Relaxed structures: HfZrCoSi2

In HfZrCoSi2, a fraction x of the Co atoms was replaced by Ru. Every composition used one cell of 10 atoms with 2 of these sites, and the atoms and the lattice relaxed.

HfZrCoSi2 (C2/m), relaxed in PBEsol (GPAW):
{"group": "C2/m", "cell": {"a": 9.791, "b": 3.848, "c": 9.33, "beta": 118.45}, "sites": [["Co", "4i", 0.2231, 0.5, 0.8741], ["Hf", "4i", 0.0015, 0, 0.1741], ["Si", "4i", 0.0128, 0.5, 0.3757], ["Si", "4i", 0.1429, 0.5, 0.0705], ["Zr", "4i", 0.1879, 0, 0.6018]]}

Hf2Zr2CoRuSi4 (Cm), relaxed in PBEsol (GPAW):
{"group": "Cm", "cell": {"a": 9.919, "b": 3.892, "c": 9.395, "beta": 118.24}, "sites": [["Co", "2a", 0.2778, 0, 0.1256], ["Hf", "2a", 0.0031, 0, 0.1747], ["Hf", "2a", 0.4997, 0.5, 0.8252], ["Ru", "2a", 0.2209, 0.5, 0.8721], ["Si", "2a", 0.0105, 0.5, 0.3734], ["Si", "2a", 0.1455, 0.5, 0.0776], ["Si", "2a", 0.3647, 0, 0.9331], ["Si", "2a", 0.48, 0, 0.6183], ["Zr", "2a", 0.186, 0, 0.6013], ["Zr", "2a", 0.312, 0.5, 0.3987]]}

HfZrRuSi2 (C2/m), relaxed in PBEsol (GPAW):
{"group": "C2/m", "cell": {"a": 9.945, "b": 3.981, "c": 9.431, "beta": 118.06}, "sites": [["Hf", "4i", 0.0036, 0, 0.1775], ["Ru", "4i", 0.2238, 0.5, 0.8729], ["Si", "4i", 0.0175, 0.5, 0.3785], ["Si", "4i", 0.1397, 0.5, 0.0732], ["Zr", "4i", 0.1849, 0, 0.5999]]}
